Computed properties of Nb3VCr2Co2 (Cmmm)

Nb3VCr2Co2 was modelled from V2CrCo (P4/mmm) by replacing 75% of the V by Nb in an ordered pattern, then rearranging the Nb and V atoms into a pattern of space group Cmmm.

r2SCAN: meta-GGA DFT (our DFT code), gave the structure
HSE06: hybrid DFT (our DFT code), at the r2SCAN geometry
PBEsol: plane-wave DFT (our DFT code), relaxed for itself
PET-OMat-S: machine-learned potential, relaxed for itself

Computing times, on virtual CPUs of a shared AMD EPYC server
Method | k-points | One run
r2SCAN (our DFT code) | 5×5×5 | 84 s on 1 CPU
r2SCAN (VASP) | 5×5×5 | not given
PBEsol (our DFT code) | 5×5×5 | 53 s on 1 CPU
r2SCAN-L (VASP) | 5×5×5 | not given
r2SCAN+rVV10 (our DFT code) | 5×5×5 | 81 s on 1 CPU
HSE06 (our DFT code) | 5×5×5 | 2.6 min on 8 CPUs
HSE12s (our DFT code) | 5×5×5 | 4.2 min on 8 CPUs
PET-OMat-S | n/a | under 1 s on 1 CPU
One run is the wall time to compute the 16-atom cell from scratch, at fixed geometry with those k-points, plus any analysis of its bands, orbitals and charges, which differs between methods.

The properties listed below are for a state with no moment on Co or Cr. HSE06 tends to make a metal's bands too wide and its moments too large, so a GGA is often nearer to measurement. The density of states is a broadened average over interpolated bands, and can be 20% or more from the value at the Fermi level itself.

The crystal is orthorhombic, Cmmm (No. 65), with a = 6.155 Å, b = 11.774 Å, c = 6.043 Å. Its sites are Nb 4i (0, 0.3787, 0), 4j (0, 0.1275, 1/2), 4j (0, 0.3825, 1/2); V 4i (0, 0.1333, 0); Cr 8m (1/4, 1/4, 0.244); Co 8o (0.213, 0, 0.222).

Formation energy (eV/atom): r2SCAN gives 0.065, PBEsol gives −0.057, PET-OMat-S gives −0.027
Volume per atom (Å³): r2SCAN gives 13.69, PBEsol gives 13.42, PET-OMat-S gives 13.98
Bulk modulus (GPa): PBEsol gives 226, PET-OMat-S gives 200
Density of states within 0.4 eV of E_F (states/eV per atom): r2SCAN gives 0.90, HSE06 gives 0.58, PBEsol gives 0.96
Shear modulus (GPa): PBEsol gives 55, PET-OMat-S gives 48
Debye temperature from elasticity (K): PBEsol gives 359, PET-OMat-S gives 337

It has no band gap in r2SCAN, and the states at the Fermi level are mainly Co d, Nb d and Cr d. It has none in HSE06 or HSE12s either.

At 0 K, PBEsol finds no imaginary vibration at the zone centre. In r2SCAN it is unstable against its elements.